Relaxed structures: Na2HgF4

Films of Na2HgF4 with (001) faces were cut to different thicknesses. Each has the bulk's composition, and bare surfaces. Indices refer to the conventional cell of the ordered crystal (C2/m). The in-plane lattice was held at the bulk's, and all atoms relaxed.

Na2HgF4 (C2/m), relaxed in PBEsol (VASP):
{"group": "C2/m", "cell": {"a": 12.182, "b": 3.382, "c": 5.743, "beta": 117.29}, "sites": [["F", "4i", 0.1278, 0, 0.8392], ["F", "4i", 0.1465, 0.5, 0.281], ["Hg", "2a", 0, 0, 0], ["Na", "4i", 0.2104, 0.5, 0.7156]]}

The (001) surface of Na2HgF4 (C2/m), 5.1 Å film, relaxed in HSE06 (VASP):
7
Lattice="3.4198 0 0 -1.7099 6.1197 0 0 0 15.9034" pbc="T T F"
Na 1.71 0.719 6.632
F 0 2.336 6.673
F 1.71 5.462 6.997
Hg 1.71 3.475 7.952
F 1.71 1.488 8.906
F 0 4.614 9.23
Na 0 0.111 9.272

The (001) surface of Na2HgF4 (C2/m), 5.1 Å film, relaxed in PBEsol (VASP):
7
Lattice="3.3824 0 0 -1.6912 6.0909 0 0 0 15.9034" pbc="T T F"
Na 1.691 0.728 6.622
F 0 2.316 6.646
F 1.691 5.438 7
Hg 1.691 3.459 7.952
F 1.691 1.48 8.903
Na 0 0.098 9.281
F 0 4.601 9.257

The (001) surface of Na2HgF4 (C2/m), 5.1 Å film, relaxed in r2SCAN (VASP):
7
Lattice="3.3518 0 0 -1.6759 6.1012 0 0 0 15.9034" pbc="T T F"
Na 1.676 0.735 6.636
F 0 2.31 6.638
F 1.676 5.462 7.022
Hg 1.676 3.465 7.952
F 1.676 1.467 8.881
Na 0 0.093 9.267
F 0 4.62 9.266

The (001) surface of Na2HgF4 (C2/m), 10.2 Å film, relaxed in HSE06 (VASP):
14
Lattice="3.4198 0 0 -1.7099 6.1197 0 0 0 21.0072" pbc="T T F"
F 0 2.366 6.619
Na 1.71 0.742 6.656
F 1.71 5.489 7.061
Hg 1.71 3.497 7.911
F 1.71 1.527 8.851
F 0 4.543 9.334
Na 0 0.192 9.454
Na 0 4.113 11.553
F 1.71 5.882 11.673
F 1.71 2.779 12.156
Hg 1.71 0.809 13.096
F 0 4.936 13.946
F 0 1.94 14.388
Na 1.71 3.564 14.351

The (001) surface of Na2HgF4 (C2/m), 10.2 Å film, relaxed in PBEsol (VASP):
14
Lattice="3.3824 0 0 -1.6912 6.0909 0 0 0 21.0072" pbc="T T F"
Na 1.691 0.77 6.645
F 0 2.364 6.591
F 1.691 5.487 7.059
Hg 1.691 3.503 7.908
F 1.691 1.542 8.85
F 0 4.565 9.341
Na 0 0.197 9.458
Na 0 4.088 11.549
F 1.691 5.811 11.666
F 1.691 2.743 12.157
Hg 1.691 0.782 13.099
F 0 4.889 13.948
F 0 1.921 14.416
Na 1.691 3.515 14.362

The (001) surface of Na2HgF4 (C2/m), 10.2 Å film, relaxed in r2SCAN (VASP):
14
Lattice="3.3518 0 0 -1.6759 6.1012 0 0 0 21.0072" pbc="T T F"
F 0 2.352 6.612
Na 1.676 0.774 6.681
F 1.676 5.508 7.113
Hg 1.676 3.501 7.939
F 1.676 1.524 8.868
F 0 4.578 9.367
Na 0 0.177 9.454
Na 0 4.116 11.553
F 1.676 5.816 11.64
F 1.676 2.769 12.139
Hg 1.676 0.792 13.068
F 0 4.886 13.894
Na 1.676 3.519 14.326
F 0 1.941 14.395

The (001) surface of Na2HgF4 (C2/m), 15.3 Å film, relaxed in HSE06 (VASP):
21
Lattice="3.4198 0 0 -1.7099 6.1197 0 0 0 26.1109" pbc="T T F"
F 0 2.304 6.623
Na 1.71 0.684 6.657
F 1.71 5.429 7.067
Hg 1.71 3.437 7.92
F 1.71 1.466 8.853
F 0 4.478 9.344
Na 0 0.131 9.429
Na 0 4.135 11.594
F 1.71 5.902 11.633
F 1.71 2.815 12.24
Hg 1.71 0.831 13.055
F 0 4.966 13.871
F 0 1.879 14.478
Na 1.71 3.645 14.517
Na 0 1.53 16.682
F 1.71 3.303 16.767
F 1.71 0.196 17.258
Hg 0 4.344 18.19
F 0 2.351 19.044
Na 1.71 0.977 19.454
F 1.71 5.477 19.488

The (001) surface of Na2HgF4 (C2/m), 15.3 Å film, relaxed in PBEsol (VASP):
21
Lattice="3.3824 0 0 -1.6912 6.0909 0 0 0 26.1109" pbc="T T F"
Na 1.691 0.75 6.627
F 0 2.343 6.576
F 1.691 5.466 7.052
Hg 1.691 3.478 7.9
F 1.691 1.515 8.833
F 0 4.528 9.339
Na 0 0.168 9.419
Na 0 4.131 11.581
F 1.691 5.857 11.62
F 1.691 2.803 12.236
Hg 1.691 0.827 13.055
F 0 4.941 13.875
F 0 1.888 14.491
Na 1.691 3.614 14.53
Na 0 1.485 16.692
F 1.691 3.216 16.772
F 1.691 0.138 17.278
Hg 0 4.266 18.211
F 0 2.278 19.059
Na 1.691 0.903 19.483
F 1.691 5.401 19.535

The (001) surface of Na2HgF4 (C2/m), 15.3 Å film, relaxed in r2SCAN (VASP):
21
Lattice="3.3518 0 0 -1.6759 6.1012 0 0 0 26.1109" pbc="T T F"
F 0 2.28 6.603
Na 1.676 0.706 6.667
F 1.676 5.437 7.108
Hg 1.676 3.43 7.938
F 1.676 1.45 8.854
Na 0 0.103 9.423
F 0 4.501 9.374
Na 0 4.148 11.598
F 1.676 5.845 11.614
F 1.676 2.818 12.244
Hg 1.676 0.828 13.055
F 0 4.939 13.867
F 0 1.913 14.497
Na 1.676 3.609 14.513
Na 0 1.553 16.688
F 1.676 3.256 16.737
F 1.676 0.206 17.257
Hg 0 4.328 18.173
F 0 2.321 19.002
Na 1.676 0.95 19.444
F 1.676 5.478 19.507
